Relaxed structures from a DFT study of interstitial C in MoTe2 (P63/mmc)

They can include metastable forms and reference structures, such as a clean host or a free molecule. Learned potentials proposed many of the starting structures, and made any amorphous part.

A periodic cell (CMo18Te36, charge +2), relaxed in r2SCAN+rVV10:
55
Lattice="10.6266 0 0 5.3133 9.2029 0 0 0 14.1809" pbc="T T T"
Te 1.765 1.03 1.736
Te 5.32 1.028 1.736
Te 8.856 1.013 1.74
Te 3.542 4.091 1.736
Te 7.091 4.086 1.738
Te 10.622 4.088 1.738
Te 5.319 7.15 1.738
Te 8.854 7.165 1.742
Te 12.393 7.152 1.737
Mo 3.537 2.041 3.529
Mo 7.083 2.037 3.531
Mo 10.617 2.038 3.53
Mo 5.313 5.101 3.529
Mo 8.85 5.11 3.53
Mo 12.389 5.103 3.529
Mo 7.074 8.181 3.53
Mo 10.624 8.18 3.529
Mo 14.164 8.163 3.529
Te 1.766 1.03 5.322
Te 5.319 1.027 5.322
Te 8.857 1.012 5.32
Te 3.543 4.09 5.32
Te 7.091 4.086 5.323
Te 10.622 4.088 5.321
Te 5.318 7.15 5.321
Te 8.855 7.164 5.319
Te 12.394 7.152 5.32
Te 8.86 5.248 8.688
Te 14.152 8.031 8.692
Te 7.114 2.001 8.818
Te 10.549 2.016 8.841
Te 3.543 2.066 8.794
Te 5.347 5.087 8.84
Te 12.356 5.085 8.798
Te 7.054 8.209 8.813
Te 10.652 8.209 8.83
Mo 8.85 0.705 10.606
Mo 1.771 1.06 10.602
Mo 5.323 1.07 10.613
C 8.961 2.716 10.604
Mo 3.509 4.078 10.607
Mo 7.288 4.168 10.601
Mo 10.482 4.197 10.609
Mo 12.425 7.129 10.609
Mo 5.278 7.177 10.605
Mo 8.857 7.182 10.606
Te 7.127 2.014 12.398
Te 10.572 2.008 12.371
Te 3.536 2.064 12.419
Te 5.349 5.088 12.367
Te 12.358 5.084 12.418
Te 7.054 8.209 12.394
Te 10.649 8.206 12.389
Te 8.853 5.246 12.524
Te 14.159 8.034 12.521

A periodic cell (CMo18Te36), relaxed in r2SCAN+rVV10:
55
Lattice="10.6266 0 0 5.3133 9.2029 0 0 0 14.1809" pbc="T T T"
Te 1.772 1.016 1.722
Te 5.317 1.016 1.723
Te 8.858 1.015 1.725
Te 3.543 4.082 1.724
Te 7.089 4.082 1.724
Te 10.626 4.081 1.724
Te 5.316 7.15 1.725
Te 8.858 7.15 1.724
Te 12.398 7.151 1.726
Mo 3.539 2.03 3.518
Mo 7.08 2.032 3.519
Mo 10.624 2.032 3.519
Mo 5.312 5.099 3.518
Mo 8.852 5.1 3.518
Mo 12.391 5.1 3.518
Mo 7.081 8.169 3.519
Mo 10.623 8.17 3.519
Mo 14.166 8.166 3.519
Te 1.773 1.016 5.314
Te 5.317 1.016 5.315
Te 8.858 1.015 5.312
Te 3.543 4.081 5.31
Te 7.089 4.082 5.313
Te 10.626 4.082 5.314
Te 5.317 7.149 5.313
Te 8.858 7.149 5.314
Te 12.399 7.149 5.314
Te 7.064 2.021 8.828
Te 10.647 2.003 8.838
Te 3.545 2.053 8.842
Te 5.279 5.116 8.772
Te 8.846 5.14 8.847
Te 12.412 5.111 8.759
Te 14.166 8.12 8.779
Te 7.065 8.162 8.819
Te 10.645 8.163 8.828
Mo 8.854 0.902 10.614
Mo 1.789 0.998 10.618
Mo 5.317 1.007 10.617
C 8.861 3.062 10.619
Mo 3.53 4.134 10.617
Mo 6.985 4.13 10.619
Mo 10.729 4.132 10.618
Mo 5.293 7.123 10.616
Mo 12.423 7.111 10.616
Mo 8.857 7.19 10.615
Te 7.065 2.017 12.405
Te 10.648 2.003 12.397
Te 3.544 2.054 12.393
Te 8.846 5.141 12.388
Te 7.064 8.159 12.413
Te 10.644 8.162 12.404
Te 5.278 5.117 12.461
Te 12.413 5.113 12.475
Te 14.167 8.117 12.452

A periodic cell (CMo18Te36, charge -2), relaxed in r2SCAN+rVV10:
55
Lattice="10.6266 0 0 5.3133 9.2029 0 0 0 14.1809" pbc="T T T"
Te 1.777 1.019 1.693
Te 5.311 1.03 1.702
Te 8.848 1.013 1.697
Te 3.546 4.091 1.679
Te 7.084 4.086 1.677
Te 10.627 4.101 1.704
Te 5.313 7.135 1.703
Te 8.862 7.157 1.668
Te 12.389 7.157 1.672
Mo 10.625 2.028 3.487
Mo 3.53 2.054 3.486
Mo 7.086 2.051 3.487
Mo 5.316 5.082 3.493
Mo 8.825 5.133 3.471
Mo 12.422 5.13 3.471
Mo 7.1 8.165 3.47
Mo 10.623 8.166 3.485
Mo 14.151 8.159 3.474
Te 10.627 4.145 5.209
Te 1.785 0.995 5.268
Te 5.312 1.024 5.279
Te 8.844 0.995 5.264
Te 3.537 4.091 5.298
Te 7.096 4.084 5.301
Te 5.318 7.149 5.27
Te 8.853 7.161 5.289
Te 12.397 7.159 5.291
Te 10.642 2.434 7.905
Te 3.424 2.002 8.944
Te 7.181 2.014 8.946
Te 5.312 5.112 8.858
Te 8.906 5.206 8.936
Te 12.353 5.207 8.944
Te 7.027 8.248 8.911
Te 14.227 8.233 8.904
Te 10.625 8.26 8.88
C 10.619 1.726 9.872
Mo 10.639 3.683 10.501
Mo 3.55 4.091 10.645
Mo 7.085 4.106 10.643
Mo 5.307 1.04 10.707
Mo 5.323 7.129 10.709
Mo 8.85 7.323 10.697
Mo 12.406 7.325 10.697
Mo 1.656 0.959 10.83
Mo 8.958 0.952 10.818
Te 8.983 5.091 12.304
Te 12.282 5.089 12.304
Te 3.522 2.071 12.485
Te 7.09 2.073 12.473
Te 5.317 5.063 12.463
Te 10.627 8.246 12.51
Te 7.078 8.114 12.565
Te 14.181 8.106 12.563
Te 10.617 2.014 12.694

A periodic cell (CMo18Te36, charge -1, atomic moments summing to 0.9 μB), relaxed in r2SCAN+rVV10:
55
Lattice="10.6266 0 0 5.3133 9.2029 0 0 0 14.1809" pbc="T T T"
Te 1.771 1.016 1.717
Te 5.314 1.015 1.721
Te 8.859 1.017 1.724
Te 3.542 4.08 1.725
Te 7.089 4.084 1.724
Te 10.623 4.078 1.72
Te 12.395 7.148 1.726
Te 5.32 7.153 1.726
Te 8.857 7.15 1.717
Mo 3.539 2.028 3.519
Mo 7.08 2.033 3.519
Mo 10.626 2.033 3.521
Mo 5.311 5.102 3.52
Mo 8.853 5.102 3.518
Mo 12.389 5.097 3.519
Mo 7.086 8.172 3.519
Mo 10.621 8.171 3.519
Mo 14.166 8.166 3.519
Te 1.774 1.015 5.322
Te 5.316 1.014 5.317
Te 8.861 1.016 5.314
Te 3.542 4.079 5.312
Te 7.091 4.083 5.315
Te 10.623 4.08 5.318
Te 8.858 7.148 5.32
Te 12.396 7.148 5.315
Te 5.321 7.153 5.314
Te 7.066 2.019 8.829
Te 10.648 2.006 8.832
Te 3.538 2.055 8.839
Te 5.283 5.117 8.768
Te 8.848 5.138 8.841
Te 12.416 5.113 8.764
Te 14.169 8.128 8.772
Te 7.055 8.155 8.822
Te 10.642 8.16 8.828
Mo 8.854 0.9 10.615
Mo 1.793 0.991 10.616
Mo 5.309 1.004 10.616
C 8.864 3.062 10.617
Mo 3.543 4.134 10.618
Mo 6.986 4.13 10.618
Mo 10.728 4.134 10.617
Mo 5.269 7.115 10.616
Mo 12.433 7.123 10.615
Mo 8.857 7.191 10.616
Te 7.067 2.019 12.404
Te 10.649 2.007 12.399
Te 3.541 2.052 12.394
Te 8.847 5.138 12.392
Te 7.058 8.152 12.41
Te 10.644 8.157 12.403
Te 5.285 5.118 12.466
Te 12.417 5.115 12.468
Te 14.168 8.128 12.459

A periodic cell (CMo18Te36, charge +1, atomic moments summing to 0.9 μB), relaxed in r2SCAN+rVV10:
55
Lattice="10.6266 0 0 5.3133 9.2029 0 0 0 14.1809" pbc="T T T"
Te 1.769 1.024 1.725
Te 5.319 1.023 1.726
Te 8.858 1.015 1.73
Te 3.542 4.087 1.726
Te 7.09 4.086 1.727
Te 10.623 4.087 1.727
Te 5.317 7.151 1.727
Te 8.857 7.16 1.728
Te 12.396 7.152 1.729
Mo 3.539 2.036 3.519
Mo 7.082 2.037 3.521
Mo 10.621 2.037 3.521
Mo 5.312 5.1 3.52
Mo 8.851 5.108 3.52
Mo 12.389 5.101 3.52
Mo 7.078 8.175 3.52
Mo 10.624 8.177 3.52
Mo 14.166 8.166 3.521
Te 1.77 1.023 5.314
Te 5.318 1.023 5.314
Te 8.858 1.014 5.311
Te 3.543 4.085 5.311
Te 7.09 4.086 5.314
Te 10.623 4.087 5.313
Te 5.317 7.15 5.313
Te 8.857 7.159 5.313
Te 12.397 7.152 5.313
Te 14.161 8.064 8.728
Te 7.111 2.023 8.832
Te 10.6 2.013 8.834
Te 3.539 2.052 8.82
Te 5.311 5.095 8.813
Te 12.379 5.091 8.791
Te 8.852 5.223 8.763
Te 7.05 8.189 8.827
Te 10.656 8.195 8.833
Mo 8.858 0.775 10.614
Mo 1.77 1.038 10.617
Mo 5.328 1.05 10.616
C 8.893 2.834 10.615
Mo 3.521 4.091 10.616
Mo 7.136 4.15 10.616
Mo 10.598 4.149 10.615
Mo 5.269 7.146 10.616
Mo 12.435 7.125 10.615
Mo 8.862 7.204 10.614
Te 7.11 2.022 12.401
Te 10.6 2.014 12.395
Te 3.54 2.052 12.411
Te 5.311 5.095 12.417
Te 12.381 5.09 12.44
Te 7.052 8.187 12.403
Te 10.655 8.192 12.397
Te 8.852 5.223 12.468
Te 14.161 8.065 12.502

A periodic cell (CMo18Te36, charge +1, atomic moments summing to 0.9 μB), relaxed in r2SCAN+rVV10:
55
Lattice="10.6266 0 0 5.3133 9.2029 0 0 0 14.1809" pbc="T T T"
Te 1.778 1.019 1.728
Te 5.324 1.022 1.727
Te 8.861 1.016 1.729
Te 3.544 4.085 1.728
Te 7.09 4.086 1.729
Te 10.627 4.083 1.728
Te 5.319 7.153 1.73
Te 8.862 7.155 1.729
Te 12.4 7.15 1.73
Mo 3.546 2.035 3.522
Mo 7.087 2.036 3.522
Mo 10.627 2.033 3.522
Mo 5.311 5.101 3.521
Mo 8.854 5.105 3.521
Mo 12.393 5.099 3.522
Mo 7.085 8.171 3.522
Mo 10.628 8.174 3.521
Mo 14.167 8.168 3.522
Te 1.778 1.018 5.314
Te 5.325 1.022 5.316
Te 8.861 1.016 5.314
Te 3.545 4.084 5.314
Te 7.09 4.086 5.314
Te 10.627 4.083 5.315
Te 12.401 7.15 5.314
Te 5.319 7.152 5.313
Te 8.863 7.154 5.316
Te 3.557 2.05 8.827
Te 7.115 2.045 8.837
Te 10.661 1.994 8.806
Te 5.272 5.123 8.769
Te 12.377 5.089 8.799
Te 8.848 5.175 8.794
Te 14.167 8.099 8.755
Te 7.066 8.166 8.821
Te 10.652 8.182 8.825
Mo 8.888 0.854 10.613
Mo 1.797 1.008 10.615
Mo 5.343 1.034 10.614
C 8.679 2.917 10.615
Mo 3.542 4.109 10.614
Mo 10.622 4.093 10.614
Mo 7.013 4.178 10.614
Mo 5.284 7.132 10.614
Mo 12.426 7.131 10.614
Mo 8.863 7.187 10.612
Te 7.115 2.044 12.391
Te 10.661 1.994 12.422
Te 3.558 2.05 12.403
Te 12.378 5.089 12.429
Te 8.847 5.176 12.434
Te 7.068 8.164 12.407
Te 10.65 8.18 12.401
Te 5.271 5.124 12.46
Te 14.167 8.099 12.473

A periodic cell (CMo18Te36, charge -1, atomic moments summing to 0.9 μB), relaxed in r2SCAN+rVV10:
55
Lattice="10.6266 0 0 5.3133 9.2029 0 0 0 14.1809" pbc="T T T"
Te 7.196 3.932 1.493
Te 8.905 1 1.647
Te 1.781 1.095 1.567
Te 10.641 4.058 1.726
Te 8.828 7.16 1.716
Te 12.354 7.153 1.662
Te 5.333 1.064 1.802
Te 3.645 4.172 1.803
Te 5.269 7.16 1.814
Mo 10.668 1.943 3.496
Mo 3.402 2.022 3.497
Mo 7.277 2.099 3.497
Mo 5.768 4.922 3.496
Mo 8.752 4.984 3.496
Mo 12.35 5.191 3.495
C 7.165 6.393 3.497
Mo 10.613 8.116 3.496
Mo 13.999 8.263 3.497
Mo 7.102 8.441 3.496
Te 5.331 1.061 5.193
Te 3.645 4.173 5.187
Te 5.27 7.162 5.179
Te 8.902 1 5.346
Te 10.642 4.058 5.266
Te 8.827 7.159 5.275
Te 12.354 7.15 5.33
Te 1.781 1.095 5.425
Te 7.195 3.931 5.501
Te 7.094 2.035 8.797
Te 3.559 2.055 8.787
Te 10.64 2.053 8.79
Te 5.334 5.117 8.784
Te 8.872 5.12 8.794
Te 12.415 5.117 8.788
Te 7.094 8.186 8.786
Te 10.63 8.183 8.784
Te 14.182 8.177 8.791
Mo 1.79 1.033 10.585
Mo 5.323 1.021 10.585
Mo 8.877 1.024 10.583
Mo 3.568 4.103 10.584
Mo 7.103 4.092 10.584
Mo 10.649 4.099 10.585
Mo 5.333 7.161 10.583
Mo 8.868 7.171 10.584
Mo 12.405 7.166 10.586
Te 7.097 2.034 12.371
Te 3.561 2.056 12.381
Te 10.64 2.051 12.377
Te 5.335 5.117 12.383
Te 8.874 5.12 12.375
Te 12.417 5.116 12.382
Te 7.094 8.185 12.381
Te 10.629 8.183 12.387
Te 14.185 8.176 12.379

A periodic cell (CMo18Te36, charge -1, atomic moments summing to 0.9 μB), relaxed in r2SCAN+rVV10:
55
Lattice="10.6266 0 0 5.3133 9.2029 0 0 0 14.1809" pbc="T T T"
Te 1.776 1.019 1.694
Te 5.31 1.021 1.708
Te 8.848 1.013 1.697
Te 3.553 4.086 1.679
Te 7.082 4.083 1.677
Te 10.627 4.102 1.707
Te 5.313 7.137 1.706
Te 8.858 7.159 1.672
Te 12.395 7.159 1.674
Mo 7.085 2.049 3.488
Mo 10.624 2.026 3.485
Mo 3.529 2.051 3.489
Mo 5.316 5.082 3.494
Mo 8.819 5.133 3.471
Mo 12.429 5.13 3.469
Mo 7.097 8.168 3.475
Mo 10.624 8.159 3.488
Mo 14.152 8.162 3.478
Te 10.629 4.145 5.199
Te 1.78 1 5.27
Te 5.312 1.02 5.279
Te 8.844 0.998 5.265
Te 3.541 4.088 5.298
Te 7.093 4.083 5.301
Te 5.317 7.149 5.274
Te 8.849 7.161 5.29
Te 12.401 7.157 5.293
Te 10.631 2.498 7.931
Te 3.44 2.005 8.927
Te 7.157 2.007 8.94
Te 5.314 5.12 8.855
Te 8.871 5.182 8.921
Te 12.395 5.183 8.92
Te 10.627 8.229 8.868
Te 14.227 8.245 8.904
Te 7.031 8.255 8.9
C 10.63 1.756 9.889
Mo 10.643 3.738 10.526
Mo 3.562 4.087 10.648
Mo 7.074 4.098 10.648
Mo 5.294 1.016 10.704
Mo 5.326 7.142 10.703
Mo 8.841 7.283 10.691
Mo 12.404 7.277 10.689
Mo 1.677 0.979 10.817
Mo 8.952 0.981 10.807
Te 8.948 5.082 12.331
Te 12.315 5.08 12.334
Te 3.532 2.065 12.49
Te 7.076 2.062 12.474
Te 5.318 5.08 12.47
Te 14.177 8.123 12.541
Te 10.629 8.209 12.501
Te 7.079 8.127 12.558
Te 10.623 2.022 12.693

A periodic cell (CMo38Te76, charge -2), relaxed in r2SCAN+rVV10:
115
Lattice="-12.3977 -9.2029 0 -14.1688 6.1353 0 -7.0844 0 -14.1809" pbc="T T T"
Te -17.706 -8.186 -12.441
Te -26.569 -5.106 -12.405
Te -23.05 -5.11 -12.447
Te -19.486 -5.104 -12.441
Te -15.926 -5.115 -12.44
Te -28.333 -2.056 -12.425
Te -24.8 -2.051 -12.42
Te -14.169 -2.052 -12.41
Te -10.637 -2.06 -12.429
Te -21.262 -2.024 -12.442
Te -17.708 -2.028 -12.436
Te -26.569 1.019 -12.415
Te -23.033 1.026 -12.424
Te -19.479 1.026 -12.424
Te -15.943 1.02 -12.415
Te -12.403 1.014 -12.418
Te -8.863 1.017 -12.44
Te -21.251 4.079 -12.444
Te -17.694 4.085 -12.432
Mo -21.286 -4.071 -10.664
Mo -17.687 -4.074 -10.659
Mo -8.861 -1.04 -10.652
Mo -19.475 5.095 -10.652
Mo -19.483 -7.167 -10.647
Mo -15.936 -7.158 -10.641
Mo -28.343 -4.092 -10.613
Mo -24.792 -4.093 -10.615
Mo -14.173 -4.099 -10.617
Mo -26.569 -1.028 -10.621
Mo -23.03 -1.016 -10.629
Mo -19.484 -1.022 -10.632
Mo -15.942 -1.02 -10.62
Mo -12.394 -1.031 -10.62
Mo -24.798 2.042 -10.619
Mo -21.256 2.043 -10.633
Mo -17.71 2.048 -10.622
Mo -14.171 2.043 -10.62
Mo -10.63 2.051 -10.641
Te -17.7 -8.204 -8.866
Te -19.488 -5.064 -8.922
Te -8.867 1 -8.865
Te -23.013 -5.115 -8.826
Te -15.954 -5.12 -8.826
Te -12.399 -5.119 -8.821
Te -28.346 -2.042 -8.823
Te -24.796 -2.044 -8.823
Te -21.26 -2.043 -8.84
Te -17.713 -2.046 -8.834
Te -14.17 -2.048 -8.823
Te -10.619 -2.047 -8.825
Te -23.021 1.025 -8.826
Te -19.486 1.024 -8.831
Te -15.941 1.025 -8.819
Te -12.391 1.023 -8.829
Te -21.253 4.091 -8.842
Te -17.721 4.089 -8.822
Te -14.169 4.089 -8.818
Te -19.479 -6.77 -6.218
Te -12.435 -7.121 -5.279
Te -24.774 -4.05 -5.312
Te -14.202 -4.056 -5.314
Te -10.642 -4.04 -5.288
Te -23.047 -0.952 -5.326
Te -15.914 -0.951 -5.326
Te -12.376 -0.981 -5.261
Te -19.484 -0.924 -5.31
Te -17.7 2.098 -5.269
Te -14.118 2.099 -5.292
Te -15.957 5.155 -5.275
Te -16.079 -7.176 -5.23
Te -21.199 -3.985 -5.224
Te -17.768 -3.98 -5.221
Te -8.819 -0.954 -5.218
Te -5.352 -0.959 -5.22
Te -10.489 2.033 -5.235
Te -21.266 2.107 -5.248
C -7.089 1.744 -4.247
Mo -19.483 -5.49 -3.641
Mo -14.198 -8.146 -3.476
Mo -23.023 -5.085 -3.519
Mo -15.943 -5.088 -3.517
Mo -12.426 -5.058 -3.502
Mo -8.902 -5.088 -3.483
Mo -24.78 -2.001 -3.509
Mo -14.192 -2.012 -3.502
Mo -10.619 -2.028 -3.463
Mo -21.268 -1.841 -3.492
Mo -17.698 -1.836 -3.493
Mo -19.478 1.068 -3.477
Mo -15.887 1.062 -3.499
Mo -12.368 1.076 -3.475
Mo -17.71 4.123 -3.463
Mo -14.148 4.146 -3.501
Mo -7.086 -2.019 -3.419
Mo -8.774 0.989 -3.321
Mo -5.402 0.984 -3.322
Te -21.139 -4.066 -1.855
Te -17.824 -4.062 -1.855
Te -15.943 -7.103 -1.663
Te -12.404 -7.119 -1.722
Te -14.212 -4.054 -1.703
Te -10.662 -4.076 -1.682
Te -7.103 -4.092 -1.678
Te -24.76 -4.045 -1.711
Te -23.055 -0.98 -1.668
Te -15.911 -0.962 -1.675
Te -12.411 -0.987 -1.709
Te -19.481 -0.944 -1.668
Te -17.676 2.062 -1.698
Te -14.144 2.107 -1.7
Te -10.623 2.108 -1.659
Te -15.92 5.151 -1.692
Te -8.881 -1.069 -1.594
Te -5.287 -1.072 -1.594
Te -7.085 2.034 -1.439

A periodic cell (CMo38Te76, charge +2), relaxed in r2SCAN+rVV10:
115
Lattice="-12.3977 -9.2029 0 -14.1688 6.1353 0 -7.0844 0 -14.1809" pbc="T T T"
Te -17.709 -8.179 -12.435
Te -26.568 -5.114 -12.428
Te -23.028 -5.11 -12.438
Te -19.483 -5.113 -12.437
Te -15.941 -5.114 -12.43
Te -17.713 -2.051 -12.431
Te -14.166 -2.051 -12.43
Te -28.341 -2.041 -12.422
Te -24.799 -2.044 -12.436
Te -21.254 -2.042 -12.438
Te -10.629 -2.046 -12.44
Te -26.569 1.021 -12.434
Te -23.025 1.024 -12.441
Te -19.473 1.024 -12.438
Te -15.939 1.02 -12.428
Te -12.408 1.025 -12.438
Te -8.859 1.019 -12.441
Te -21.249 4.093 -12.44
Te -17.707 4.089 -12.43
Mo -19.485 -7.161 -10.645
Mo -15.945 -7.155 -10.63
Mo -28.336 -4.089 -10.633
Mo -24.795 -4.088 -10.638
Mo -21.253 -4.09 -10.643
Mo -17.713 -4.093 -10.635
Mo -14.168 -4.093 -10.634
Mo -26.565 -1.021 -10.635
Mo -23.027 -1.02 -10.644
Mo -19.48 -1.02 -10.642
Mo -15.939 -1.027 -10.637
Mo -12.397 -1.021 -10.641
Mo -8.855 -1.026 -10.644
Mo -24.796 2.044 -10.644
Mo -21.25 2.044 -10.648
Mo -17.708 2.045 -10.634
Mo -14.168 2.045 -10.631
Mo -10.629 2.044 -10.647
Mo -19.479 5.114 -10.639
Te -21.255 -2.04 -8.854
Te -10.629 -2.05 -8.851
Te -8.858 1.018 -8.852
Te -21.251 4.086 -8.851
Te -17.721 -8.18 -8.841
Te -23.021 -5.115 -8.85
Te -19.487 -5.118 -8.848
Te -15.942 -5.11 -8.836
Te -12.394 -5.113 -8.841
Te -28.338 -2.042 -8.838
Te -24.794 -2.043 -8.841
Te -17.713 -2.046 -8.842
Te -14.167 -2.046 -8.841
Te -23.022 1.024 -8.85
Te -19.483 1.024 -8.845
Te -15.938 1.019 -8.839
Te -12.391 1.023 -8.841
Te -17.71 4.092 -8.839
Te -14.166 4.093 -8.838
Te -21.251 -3.945 -5.464
Te -8.862 -1.15 -5.459
Te -12.403 -7.161 -5.354
Te -15.964 -7.142 -5.354
Te -23.029 -0.983 -5.36
Te -19.462 -0.973 -5.355
Te -15.928 -0.999 -5.354
Te -21.241 2.045 -5.351
Te -17.683 2.067 -5.356
Te -14.138 2.065 -5.358
Te -19.523 -7.171 -5.319
Te -24.743 -4.084 -5.34
Te -17.743 -4.062 -5.344
Te -14.192 -4.086 -5.349
Te -10.65 -4.109 -5.346
Te -12.388 -1.031 -5.34
Te -5.321 -1.024 -5.341
Te -10.6 2.02 -5.343
Te -15.923 5.127 -5.346
Mo -14.182 -8.163 -3.552
Mo -15.975 -5.106 -3.551
Mo -12.427 -5.123 -3.552
Mo -8.853 -5.102 -3.553
Mo -22.847 -5.017 -3.554
Mo -19.636 -4.983 -3.552
Mo -10.597 -2.06 -3.552
Mo -24.776 -2.02 -3.554
Mo -21.247 -2.012 -3.554
Mo -17.711 -2.001 -3.552
Mo -14.176 -2.04 -3.551
Mo -7.12 -2.046 -3.553
Mo -8.863 0.723 -3.552
Mo -15.911 1.048 -3.552
Mo -12.368 1.03 -3.553
Mo -5.336 1.031 -3.55
Mo -19.459 1.052 -3.554
C -8.758 2.728 -3.556
Mo -17.7 4.102 -3.553
Mo -14.134 4.098 -3.553
Te -12.403 -7.162 -1.751
Te -24.742 -4.084 -1.767
Te -17.743 -4.06 -1.759
Te -14.191 -4.086 -1.753
Te -10.649 -4.11 -1.759
Te -7.072 -4.091 -1.755
Te -19.464 -0.972 -1.752
Te -12.386 -1.029 -1.764
Te -5.32 -1.025 -1.763
Te -10.597 2.023 -1.764
Te -7.125 2.03 -1.781
Te -15.922 5.125 -1.759
Te -15.961 -7.142 -1.748
Te -23.029 -0.983 -1.749
Te -15.929 -0.997 -1.75
Te -17.685 2.066 -1.749
Te -14.137 2.065 -1.748
Te -21.252 -3.944 -1.642
Te -8.861 -1.15 -1.646

A periodic cell (CMo38Te76), relaxed in r2SCAN+rVV10:
115
Lattice="-12.3977 -9.2029 0 -14.1688 6.1353 0 -7.0844 0 -14.1809" pbc="T T T"
Te -17.711 -8.178 -12.429
Te -26.568 -5.113 -12.43
Te -23.025 -5.113 -12.43
Te -19.481 -5.113 -12.43
Te -15.94 -5.114 -12.431
Te -28.339 -2.047 -12.431
Te -24.796 -2.043 -12.43
Te -21.255 -2.044 -12.431
Te -17.714 -2.048 -12.429
Te -14.167 -2.047 -12.431
Te -10.628 -2.044 -12.43
Te -26.567 1.022 -12.432
Te -23.025 1.023 -12.432
Te -19.481 1.023 -12.432
Te -15.942 1.024 -12.431
Te -12.4 1.024 -12.433
Te -8.858 1.021 -12.432
Te -21.256 4.092 -12.429
Te -17.71 4.09 -12.429
Mo -19.483 -7.159 -10.634
Mo -15.939 -7.158 -10.633
Mo -28.338 -4.09 -10.633
Mo -24.796 -4.09 -10.634
Mo -21.252 -4.089 -10.635
Mo -17.71 -4.092 -10.631
Mo -14.167 -4.091 -10.634
Mo -26.567 -1.023 -10.635
Mo -23.024 -1.022 -10.633
Mo -19.483 -1.022 -10.634
Mo -15.94 -1.023 -10.637
Mo -12.398 -1.021 -10.634
Mo -8.856 -1.022 -10.631
Mo -24.795 2.044 -10.635
Mo -21.253 2.045 -10.636
Mo -17.711 2.045 -10.632
Mo -14.169 2.045 -10.633
Mo -10.628 2.045 -10.635
Mo -19.481 5.113 -10.635
Te -17.712 -8.181 -8.836
Te -23.023 -5.113 -8.839
Te -19.484 -5.115 -8.838
Te -15.936 -5.114 -8.836
Te -12.396 -5.114 -8.838
Te -28.338 -2.045 -8.836
Te -24.797 -2.043 -8.837
Te -21.254 -2.046 -8.836
Te -17.711 -2.044 -8.839
Te -14.171 -2.046 -8.838
Te -10.63 -2.047 -8.839
Te -23.023 1.023 -8.836
Te -19.483 1.023 -8.837
Te -15.939 1.021 -8.837
Te -12.397 1.023 -8.836
Te -8.857 1.025 -8.838
Te -21.252 4.089 -8.838
Te -17.711 4.09 -8.836
Te -14.171 4.089 -8.837
Te -24.831 -4.074 -5.389
Te -17.674 -4.07 -5.392
Te -8.855 -1.067 -5.391
Te -19.45 -7.176 -5.329
Te -12.398 -7.16 -5.335
Te -15.936 -7.146 -5.334
Te -21.255 -4.056 -5.323
Te -14.163 -4.093 -5.336
Te -10.628 -4.097 -5.336
Te -23.035 -1.026 -5.335
Te -19.467 -1.026 -5.336
Te -15.931 -1.019 -5.332
Te -12.39 -1.034 -5.336
Te -5.323 -1.034 -5.334
Te -21.252 2.033 -5.331
Te -17.712 2.043 -5.344
Te -10.66 2.024 -5.33
Te -14.176 2.057 -5.335
Te -15.951 5.115 -5.332
Mo -14.172 -8.175 -3.54
C -21.251 -6.133 -3.54
Mo -23.126 -5.061 -3.54
Mo -19.381 -5.057 -3.541
Mo -15.952 -5.09 -3.54
Mo -12.397 -5.115 -3.54
Mo -8.862 -5.121 -3.54
Mo -24.806 -2.07 -3.539
Mo -17.696 -2.068 -3.541
Mo -14.16 -2.05 -3.54
Mo -21.253 -2.016 -3.54
Mo -10.603 -2.047 -3.54
Mo -7.111 -2.05 -3.54
Mo -8.856 0.907 -3.541
Mo -19.47 1.018 -3.54
Mo -15.945 1.032 -3.541
Mo -12.422 1.008 -3.541
Mo -5.291 1.009 -3.54
Mo -17.722 4.081 -3.541
Mo -14.162 4.112 -3.54
Te -21.253 -4.056 -1.757
Te -10.659 2.024 -1.751
Te -7.054 2.027 -1.752
Te -12.399 -7.159 -1.744
Te -15.935 -7.146 -1.745
Te -24.832 -4.073 -1.689
Te -17.674 -4.07 -1.689
Te -14.164 -4.092 -1.744
Te -10.626 -4.096 -1.744
Te -7.082 -4.103 -1.749
Te -8.854 -1.066 -1.689
Te -23.035 -1.026 -1.742
Te -19.466 -1.025 -1.745
Te -15.931 -1.018 -1.75
Te -12.389 -1.034 -1.745
Te -5.322 -1.034 -1.747
Te -17.71 2.044 -1.738
Te -14.176 2.056 -1.746
Te -15.951 5.113 -1.749
